ZrNbTi2Si4 (Pmmm)

The starting structure is that of TiSi (Pmm2), with 1/4 of the Ti replaced by Zr and 1/4 of the Ti replaced by Nb in one ordered arrangement.

How was it computed?
We optimised the atoms and lattice with plane-wave PBEsol in VASP, keeping the symmetry. We then ran r2SCAN (VASP) on the result. For comparison we relaxed it with the machine-learned potential PET-OMat-S.

Computing times, on virtual CPUs of a shared server
Method | k-points | One run
PBEsol (VASP) | 11×5×9 | 3.7 min on 1 CPU
r2SCAN (VASP) | 11×5×9 | 7.6 min on 2 CPUs
PET-OMat-S | n/a | under 1 s on 1 CPU
One run is the wall time to compute the 8-atom cell from scratch, at fixed geometry with those k-points, plus any analysis of its bands, orbitals and charges, which differs between methods.

A machine-learned potential finds that this structure, once disturbed, distorts and gains at least 279 meV per atom. The density of states is a broadened average over interpolated bands, and can be 20% or more from the value at the Fermi level itself.

Where are the atoms?
The crystal is orthorhombic (Pmmm). Its primitive cell in extended XYZ format, in Å:
8
Lattice="3.6345 0 0 0 7.6122 0 0 0 4.4331" pbc="T T T"
Si 0 5.624 2.442
Si 0 1.989 2.442
Si 1.817 1.914 0.225
Si 1.817 5.698 0.225
Ti 1.817 3.806 2.442
Ti 0 0 0.225
Zr 1.817 0 2.442
Nb 0 3.806 0.225

What does the calculation predict?
Property | PBEsol | PET-OMat-S | r2SCAN
Formation energy (eV/atom) | −0.553 | −0.473 | n/a
Volume per atom (Å³) | 15.33 | 15.95 | n/a
Density of states at E_F (states/eV per atom) | 0.56 | n/a | 0.50

It has no band gap in PBEsol.

What is known of its stability?
At 0 K, PET-OMat-S finds it unstable, with imaginary vibration at the zone centre (down to 88i cm⁻¹).